Relaxed structures: Ni6Cu3Sn2Sb

Films of Ni6Cu3Sn2Sb with (10-10) faces were cut to different thicknesses. Each has the bulk's composition, and bare surfaces. Indices refer to the conventional cell of the ordered crystal (P-3m1). The in-plane lattice was held at the bulk's, and all atoms relaxed.

Ni6Cu3Sn2Sb (P-3m1), relaxed in r2SCAN+rVV10:
{"group": "P-3m1", "cell": {"a": 4.172, "c": 10.202}, "sites": [["Cu", "1a", 0, 0, 0], ["Cu", "2d", "1/3", "2/3", 0.6709], ["Ni", "2c", 0, 0, 0.2519], ["Ni", "2d", "1/3", "2/3", 0.4197], ["Ni", "2d", "1/3", "2/3", 0.9179], ["Sb", "1b", 0, 0, 0.5], ["Sn", "2d", "1/3", "2/3", 0.167]]}

The (10-10) surface of Ni6Cu3Sn2Sb (P-3m1), 3.6 Å film, relaxed in r2SCAN:
12
Lattice="4.1886 0 0 0 10.2407 0 0 0 15.4095" pbc="T T F"
Sn 0 1.62 6.292
Cu 0 6.939 6.427
Ni 0 4.114 6.846
Ni 0 9.296 6.78
Cu 2.094 0 7.705
Sb 2.094 5.12 7.705
Ni 2.094 7.725 7.654
Ni 2.094 2.515 7.755
Ni 0 0.945 8.63
Ni 0 6.127 8.563
Cu 0 3.301 8.983
Sn 0 8.62 9.117

The (10-10) surface of Ni6Cu3Sn2Sb (P-3m1), 3.6 Å film, relaxed in PBEsol:
12
Lattice="4.1733 0 0 0 10.2053 0 0 0 15.4095" pbc="T T F"
Sn 0 1.625 6.297
Cu 0 6.895 6.452
Ni 0 4.126 6.818
Ni 0 9.262 6.783
Ni 2.087 7.7 7.648
Cu 2.087 0 7.705
Sb 2.087 5.103 7.705
Ni 2.087 2.506 7.761
Ni 0 0.944 8.627
Ni 0 6.079 8.591
Cu 0 3.31 8.957
Sn 0 8.581 9.113

The (10-10) surface of Ni6Cu3Sn2Sb (P-3m1), 3.6 Å film, relaxed in r2SCAN+rVV10:
12
Lattice="4.1724 0 0 0 10.2025 0 0 0 15.4095" pbc="T T F"
Sn 0 1.606 6.288
Cu 0 6.889 6.434
Ni 0 4.1 6.831
Ni 0 9.248 6.78
Cu 2.086 0 7.705
Sb 2.086 5.101 7.705
Ni 2.086 7.699 7.655
Ni 2.086 2.504 7.755
Ni 0 0.954 8.63
Ni 0 6.102 8.578
Cu 0 3.313 8.975
Sn 0 8.597 9.121

The (10-10) surface of Ni6Cu3Sn2Sb (P-3m1), 7.2 Å film, relaxed in r2SCAN:
24
Lattice="4.1886 0 0 0 10.2407 0 0 0 19.0237" pbc="T T F"
Sn 0 1.85 6.645
Cu 0 7.064 6.764
Ni 0 9.551 6.873
Ni 0 4.344 7.042
Sb 2.094 5.606 7.343
Ni 2.094 8.209 7.492
Cu 2.094 0.391 7.588
Ni 2.094 3.031 7.688
Ni 0 0.708 9.06
Sn 0 8.392 9.066
Cu 0 3.275 9.194
Ni 0 5.735 9.172
Cu 2.094 6.966 9.829
Ni 2.094 4.506 9.852
Sn 2.094 1.849 9.957
Ni 2.094 9.533 9.964
Ni 0 7.21 11.336
Cu 0 9.85 11.436
Ni 0 2.032 11.531
Sb 0 4.635 11.681
Ni 2.094 5.897 11.982
Ni 2.094 0.69 12.151
Cu 2.094 3.177 12.259
Sn 2.094 8.391 12.379

The (10-10) surface of Ni6Cu3Sn2Sb (P-3m1), 7.2 Å film, relaxed in PBEsol:
24
Lattice="4.1733 0 0 0 10.2053 0 0 0 19.0237" pbc="T T F"
Sn 0 1.85 6.662
Cu 0 7.044 6.773
Ni 0 9.52 6.892
Ni 0 4.345 7.039
Sb 2.087 5.602 7.364
Ni 2.087 8.193 7.501
Cu 2.087 0.403 7.591
Ni 2.087 3.038 7.681
Ni 0 0.697 9.074
Sn 0 8.352 9.078
Cu 0 3.266 9.184
Ni 0 5.717 9.175
Ni 2.087 4.488 9.849
Cu 2.087 6.939 9.839
Sn 2.087 1.854 9.946
Ni 2.087 9.508 9.949
Ni 0 7.167 11.343
Cu 0 9.802 11.433
Ni 0 2.012 11.522
Sb 0 4.603 11.66
Ni 2.087 5.86 11.985
Ni 2.087 0.686 12.131
Cu 2.087 3.161 12.25
Sn 2.087 8.355 12.361

The (10-10) surface of Ni6Cu3Sn2Sb (P-3m1), 7.2 Å film, relaxed in r2SCAN+rVV10:
24
Lattice="4.1724 0 0 0 10.2025 0 0 0 19.0237" pbc="T T F"
Sn 0 1.837 6.642
Cu 0 7.032 6.766
Ni 0 9.51 6.868
Ni 0 4.322 7.044
Sb 2.086 5.582 7.354
Ni 2.086 8.176 7.493
Cu 2.086 0.387 7.598
Ni 2.086 3.013 7.697
Ni 0 0.707 9.056
Sn 0 8.362 9.062
Cu 0 3.261 9.195
Ni 0 5.714 9.168
Cu 2.086 6.942 9.829
Ni 2.086 4.488 9.855
Sn 2.086 1.84 9.962
Ni 2.086 9.496 9.968
Ni 0 7.189 11.327
Cu 0 9.816 11.426
Ni 0 2.026 11.53
Sb 0 4.621 11.669
Ni 2.086 5.881 11.98
Ni 2.086 0.693 12.156
Cu 2.086 3.171 12.257
Sn 2.086 8.365 12.382

The (10-10) surface of Ni6Cu3Sn2Sb (P-3m1), 10.8 Å film, relaxed in r2SCAN:
36
Lattice="4.1886 0 0 0 10.2407 0 0 0 22.6379" pbc="T T F"
Sn 0 1.917 6.55
Cu 0 7.15 6.696
Ni 0 9.647 6.748
Ni 0 4.398 6.94
Sb 2.094 5.644 7.322
Ni 2.094 8.264 7.42
Cu 2.094 0.435 7.632
Ni 2.094 3.036 7.712
Sn 0 8.61 8.948
Ni 0 0.927 8.998
Ni 0 5.93 8.965
Cu 0 3.405 9.084
Ni 2.094 4.541 9.906
Cu 2.094 7.023 9.908
Sn 2.094 1.886 10.116
Ni 2.094 9.559 10.139
Ni 0 7.659 11.23
Cu 0 0 11.319
Sb 0 5.12 11.319
Ni 0 2.581 11.408
Ni 2.094 0.682 12.499
Sn 2.094 8.355 12.522
Cu 2.094 3.217 12.73
Ni 2.094 5.699 12.732
Cu 0 6.836 13.554
Ni 0 9.314 13.64
Sn 0 1.631 13.69
Ni 0 4.311 13.673
Ni 2.094 7.205 14.926
Cu 2.094 9.806 15.006
Ni 2.094 1.977 15.218
Sb 2.094 4.597 15.316
Ni 0 5.843 15.698
Ni 0 0.594 15.89
Cu 0 3.091 15.942
Sn 0 8.324 16.088

The (10-10) surface of Ni6Cu3Sn2Sb (P-3m1), 10.8 Å film, relaxed in PBEsol:
36
Lattice="4.1733 0 0 0 10.2053 0 0 0 22.6379" pbc="T T F"
Sn 0 1.934 6.586
Cu 0 7.14 6.71
Ni 0 9.631 6.773
Ni 0 4.416 6.947
Sb 2.087 5.657 7.353
Ni 2.087 8.268 7.415
Cu 2.087 0.464 7.644
Ni 2.087 3.068 7.716
Ni 0 0.912 9.02
Ni 0 5.914 8.982
Sn 0 8.571 8.958
Cu 0 3.399 9.084
Ni 2.087 4.528 9.922
Cu 2.087 7.001 9.928
Sn 2.087 1.888 10.109
Ni 2.087 9.53 10.143
Ni 0 7.638 11.239
Cu 0 0 11.319
Sb 0 5.103 11.319
Ni 0 2.567 11.399
Ni 2.087 0.675 12.495
Sn 2.087 8.318 12.528
Cu 2.087 3.205 12.71
Ni 2.087 5.677 12.716
Cu 0 6.806 13.554
Ni 0 9.294 13.618
Sn 0 1.635 13.68
Ni 0 4.291 13.656
Ni 2.087 7.138 14.922
Cu 2.087 9.742 14.994
Ni 2.087 1.938 15.223
Sb 2.087 4.548 15.285
Ni 0 5.789 15.691
Ni 0 0.574 15.865
Cu 0 3.065 15.928
Sn 0 8.272 16.052

The (10-10) surface of Ni6Cu3Sn2Sb (P-3m1), 10.8 Å film, relaxed in r2SCAN+rVV10:
36
Lattice="4.1724 0 0 0 10.2025 0 0 0 22.6379" pbc="T T F"
Sn 0 1.897 6.555
Cu 0 7.109 6.704
Ni 0 9.596 6.753
Ni 0 4.37 6.947
Sb 2.086 5.612 7.341
Ni 2.086 8.22 7.437
Cu 2.086 0.422 7.647
Ni 2.086 3.011 7.726
Ni 0 0.918 9.001
Ni 0 5.902 8.971
Sn 0 8.57 8.954
Cu 0 3.388 9.089
Ni 2.086 4.514 9.919
Cu 2.086 6.988 9.924
Sn 2.086 1.872 10.122
Ni 2.086 9.518 10.14
Ni 0 7.631 11.232
Cu 0 0 11.319
Sb 0 5.101 11.319
Ni 0 2.572 11.405
Ni 2.086 0.685 12.498
Sn 2.086 8.33 12.516
Cu 2.086 3.214 12.714
Ni 2.086 5.689 12.719
Cu 0 6.815 13.548
Ni 0 9.285 13.637
Sn 0 1.633 13.684
Ni 0 4.301 13.667
Ni 2.086 7.192 14.912
Cu 2.086 9.781 14.991
Ni 2.086 1.982 15.201
Sb 2.086 4.59 15.297
Ni 0 5.833 15.691
Ni 0 0.606 15.885
Cu 0 3.093 15.934
Sn 0 8.305 16.083
